Crystal record: ZrPt2Se3Te3 (P3m1)

This crystal was modelled from HfPt2Se3Te3 (P3m1; itself made from PtSe2 by substitution) by replacing Hf by Zr.

The geometry is from r2SCAN+D3(BJ) (our DFT code, 500 eV cutoff) under symmetry constraints. Values from the hybrid HSE06+D3(BJ) (our DFT code) and rVV10 (our DFT code) follow a separate relaxation.

Computing times, on virtual CPUs of a shared AMD EPYC server
Method | k-points | One run
r2SCAN+D3(BJ) (our DFT code) | 10×10×2 | 73 s on 1 CPU
rVV10 (our DFT code) | 10×10×2 | 67 s on 1 CPU
r2SCAN (VASP) | 10×10×2 | not given
HSE12+SOC (our DFT code) | 10×10×2 | 7.1 min on 16 CPUs
HSE06+D3(BJ) (our DFT code) | 10×10×2 | 71 s on 8 CPUs
One run is the wall time to compute the 9-atom cell from scratch, at fixed geometry with those k-points, plus any analysis of its bands, orbitals and charges, which differs between methods.

HSE06+D3(BJ) (our DFT code): In tests on layered crystals, this functional made a layer's own lattice about 1% too small, and put the layers about 3% too close. HSE06+D3(BJ) tends to make a metal's bands too wide and its moments too large, so a GGA is often nearer to measurement. The density of states is a broadened average over interpolated bands, and can be 20% or more from the value at the Fermi level itself.

data_ZrPt2Se3Te3
_symmetry_space_group_name_H-M 'P3m1'
_symmetry_Int_Tables_number 156
_cell_length_a 3.849
_cell_length_b 3.849
_cell_length_c 17.114
_cell_angle_alpha 90
_cell_angle_beta 90
_cell_angle_gamma 120
loop_
_atom_site_label
_atom_site_fract_x
_atom_site_fract_y
_atom_site_fract_z
Se1 0.6667 0.3333 0.231
Se2 0.3333 0.6667 0.0906
Se3 0.6667 0.3333 0.9465
Te1 0.6667 0.3333 0.5659
Te2 0.3333 0.6667 0.3883
Te3 0.3333 0.6667 0.7799
Zr1 0 0 0.6731
Pt1 0 0 0.0189
Pt2 0 0 0.3059

Property | Method and value
Formation energy (eV/atom) | r2SCAN+D3(BJ) gives −0.623, HSE06+D3(BJ) gives −0.656, rVV10 gives −0.499
Volume per atom (Å³) | r2SCAN+D3(BJ) gives 24.40, HSE06+D3(BJ) gives 22.37, rVV10 gives 25.50
Bulk modulus (GPa) | rVV10 gives 46
Density of states at E_F (states/eV per atom) | r2SCAN+D3(BJ) gives 0.20, HSE06+D3(BJ) gives 0.15, rVV10 gives 0.27
Shear modulus (GPa) | rVV10 gives 27

It has no band gap in r2SCAN+D3(BJ), and the states at the Fermi level are mainly Zr d, Te p and Se p. It has none in HSE12+SOC or HSE06+D3(BJ) either.

At 0 K, r2SCAN+D3(BJ) finds no imaginary vibration at the zone centre.